Relaxed structures: S

The crystal structure of S at 4 GPa was changed from P42/mnm to P41212 or C2/c. The composition was held, and the atoms and the lattice relaxed at 4 GPa within each structure's symmetry.

S (P42/mnm), at 4 GPa, relaxed in optB88-vdW (Quantum ESPRESSO):
{"group": "P4_2/mnm", "cell": {"a": 5.269, "c": 2.942}, "sites": [["S", "4g", 0.1279, 0.1279, 0.5]]}

S (P42/mnm), at 4 GPa, relaxed in HSE06+D3(BJ) (VASP):
{"group": "P4_2/mnm", "cell": {"a": 5.112, "c": 2.836}, "sites": [["S", "4g", 0.1284, 0.1284, 0.5]]}

S (P42/mnm), at 4 GPa, relaxed in vdW-DF-C09 (SIESTA):
{"group": "P4_2/mnm", "cell": {"a": 5.146, "c": 2.893}, "sites": [["S", "4g", 0.133, 0.133, 0.5]]}

S (P41212), at 4 GPa, relaxed in r2SCAN+D3(BJ) (VASP):
{"group": "P4_12_12", "cell": {"a": 3.814, "c": 10.782}, "sites": [["S", "8b", 0.0219, 0.3261, 0.2335]]}

S (P41212), at 4 GPa, relaxed in rev-vdW-DF2 (VASP):
{"group": "P4_12_12", "cell": {"a": 3.798, "c": 10.756}, "sites": [["S", "8b", 0.0373, 0.3156, 0.2311]]}

S (P41212), at 4 GPa, relaxed in LDA (GPAW):
{"group": "P4_12_12", "cell": {"a": 3.698, "c": 10.435}, "sites": [["S", "8b", 0.0435, 0.3196, 0.23]]}

S (P41212), at 4 GPa, relaxed in optB88-vdW (Quantum ESPRESSO):
{"group": "P4_12_12", "cell": {"a": 3.846, "c": 10.879}, "sites": [["S", "8b", 0.0319, 0.3189, 0.2318]]}

S (P41212), at 4 GPa, relaxed in HSE06+D3(BJ) (VASP):
{"group": "P4_12_12", "cell": {"a": 3.725, "c": 10.62}, "sites": [["S", "8b", 0.0236, 0.3308, 0.2332]]}

S (P41212), at 4 GPa, relaxed in vdW-DF-C09 (SIESTA):
{"group": "P4_12_12", "cell": {"a": 3.755, "c": 10.607}, "sites": [["S", "8b", 0.0502, 0.3142, 0.2287]]}
